Relaxed structures: Pb2STe

In Pb2STe, every Pb atom was replaced by Cd, Sn or Eu. Each began in the structure of Pb2STe, and the atoms and the lattice relaxed within its symmetry.

Cd2STe (P4/mmm), unstable to distortion according to a learned potential, relaxed in PBEsol (VASP):
{"group": "P4/mmm", "cell": {"a": 4.055, "c": 5.751}, "sites": [["Cd", "1b", 0, 0, 0.5], ["Cd", "1c", 0.5, 0.5, 0], ["S", "1d", 0.5, 0.5, 0.5], ["Te", "1a", 0, 0, 0]]}

Sn2STe (P4/mmm), unstable to distortion according to a learned potential, relaxed in PBEsol (VASP):
{"group": "P4/mmm", "cell": {"a": 4.278, "c": 6.059}, "sites": [["S", "1d", 0.5, 0.5, 0.5], ["Sn", "1b", 0, 0, 0.5], ["Sn", "1c", 0.5, 0.5, 0], ["Te", "1a", 0, 0, 0]]}

Sn2STe (P4/mmm), unstable to distortion according to a learned potential, relaxed in LDA (SIESTA):
{"group": "P4/mmm", "cell": {"a": 4.267, "c": 6.037}, "sites": [["S", "1d", 0.5, 0.5, 0.5], ["Sn", "1b", 0, 0, 0.5], ["Sn", "1c", 0.5, 0.5, 0], ["Te", "1a", 0, 0, 0]]}

Sn2STe (P4/mmm), held on the lattice of Pb2STe, relaxed in PBEsol (VASP):
{"group": "P4/mmm", "cell": {"a": 4.379, "c": 6.222}, "sites": [["S", "1d", 0.5, 0.5, 0.5], ["Sn", "1b", 0, 0, 0.5], ["Sn", "1c", 0.5, 0.5, 0], ["Te", "1a", 0, 0, 0]]}
